Relaxed structures: MgCd2Te3

In MgCd2Te3, one Te atom in 12 (next to 4 Cd) was replaced by Cl, As or Sb. All runs used one cell of 24 atoms, in which the atoms and the lattice relaxed.

Cl substituting for Te (next to 4 Cd) in MgCd2Te3 (P3m1), 1 in 12, relaxed in PBE (VASP):
{"group": "P3m1", "cell": {"a": 9.343, "c": 11.361}, "sites": [["Cd", "1a", 0, 0, 0.6715], ["Cd", "1b", "1/3", "2/3", 0.3278], ["Cd", "3d", 0.3345, 0.1673, 0.3328], ["Cd", "3d", 0.5013, 0.0027, 0.6688], ["Cl", "1a", 0, 0, 0.4224], ["Mg", "1c", "2/3", "1/3", 0.0058], ["Mg", "3d", 0.1665, 0.333, 0.9991], ["Te", "1b", "1/3", "2/3", 0.0749], ["Te", "1c", "2/3", "1/3", 0.7568], ["Te", "3d", 0.0022, 0.5011, 0.4167], ["Te", "3d", 0.1668, 0.3336, 0.7501], ["Te", "3d", 0.3301, 0.1651, 0.0795]]}

As substituting for Te (next to 4 Cd) in MgCd2Te3 (P3m1), 1 in 12, spin-polarized, relaxed in PBE (VASP):
{"group": "P3m1", "cell": {"a": 9.23, "c": 11.373}, "sites": [["As", "1a", 0, 0, 0.418], ["Cd", "1a", 0, 0, 0.6481], ["Cd", "1b", "1/3", "2/3", 0.3335], ["Cd", "3d", 0.0018, 0.5009, 0.6668], ["Cd", "3d", 0.3097, 0.1548, 0.3347], ["Mg", "1c", "2/3", "1/3", 0.004], ["Mg", "3d", 0.1662, 0.3324, 0.0011], ["Te", "1b", "1/3", "2/3", 0.0802], ["Te", "1c", "2/3", "1/3", 0.7555], ["Te", "3d", 0.1646, 0.3292, 0.7531], ["Te", "3d", 0.3327, 0.1663, 0.0818], ["Te", "3d", 0.5019, 0.0039, 0.416]]}

Sb substituting for Te (next to 4 Cd) in MgCd2Te3 (P3m1), 1 in 12, spin-polarized, relaxed in PBE (VASP):
{"group": "P3m1", "cell": {"a": 9.266, "c": 11.48}, "sites": [["Cd", "1a", 0, 0, 0.6637], ["Cd", "1b", "1/3", "2/3", 0.333], ["Cd", "3d", 0.0019, 0.5009, 0.6677], ["Cd", "3d", 0.3259, 0.1629, 0.3279], ["Mg", "1c", "2/3", "1/3", 0.9979], ["Mg", "3d", 0.1673, 0.3346, 0.0019], ["Sb", "1a", 0, 0, 0.4215], ["Te", "1b", "1/3", "2/3", 0.0829], ["Te", "1c", "2/3", "1/3", 0.7524], ["Te", "3d", 0.1667, 0.3334, 0.7565], ["Te", "3d", 0.3346, 0.1673, 0.0781], ["Te", "3d", 0.5009, 0.0019, 0.4175]]}
